Relaxed structures: NaNbSe2

The amount of Ba in strained NaNbSe2 was varied, by putting it in place of one Na atom in cells of 32 and 16 atoms. In each cell the atoms and the lattice normal to the strained plane relaxed.

NaNbSe2 (P63/mmc), under +1.2% of biaxial strain in the (0001) plane, relaxed in PBEsol (VASP):
{"group": "P6_3/mmc", "cell": {"a": 3.559, "c": 14.765}, "sites": [["Na", "2a", 0, 0, 0], ["Nb", "2d", "1/3", "2/3", 0.75], ["Se", "4f", "1/3", "2/3", 0.1402]]}

Ba substituting for Na in NaNbSe2 (P63/mmc), under +1.2% of biaxial strain in the (0001) plane, 12.5% Ba, relaxed in PBEsol (VASP):
{"group": "P-3m1", "cell": {"a": 7.118, "c": 15.099}, "sites": [["Ba", "1a", 0, 0, 0], ["Na", "1b", 0, 0, 0.5], ["Na", "3e", 0, 0.5, 0], ["Na", "3f", 0, 0.5, 0.5], ["Nb", "2d", "1/3", "2/3", 0.2571], ["Nb", "6i", 0.1672, 0.3345, 0.7478], ["Se", "2d", "1/3", "2/3", 0.6401], ["Se", "2d", "1/3", "2/3", 0.8573], ["Se", "6i", 0.1645, 0.3291, 0.3617], ["Se", "6i", 0.173, 0.346, 0.1474]]}

Ba substituting for Na in NaNbSe2 (P63/mmc), under +1.2% of biaxial strain in the (0001) plane, 25% Ba, spin-polarized, relaxed in PBEsol (VASP):
16
Lattice="-3.5588 0 0 1.7794 -3.082 0 0 0 30.5376" pbc="T T T"
Ba 0 0 0
Se 0 -2.055 2.554
Nb -1.779 -1.027 4.171
Se 0 -2.055 5.797
Na 0 0 7.889
Se -1.779 -1.027 9.952
Nb 0 -2.055 11.574
Se -1.779 -1.027 13.195
Na 0 0 15.269
Se 0 -2.055 17.343
Nb -1.779 -1.027 18.964
Se 0 -2.055 20.585
Na 0 0 22.649
Se -1.779 -1.027 24.741
Nb 0 -2.055 26.367
Se -1.779 -1.027 27.984
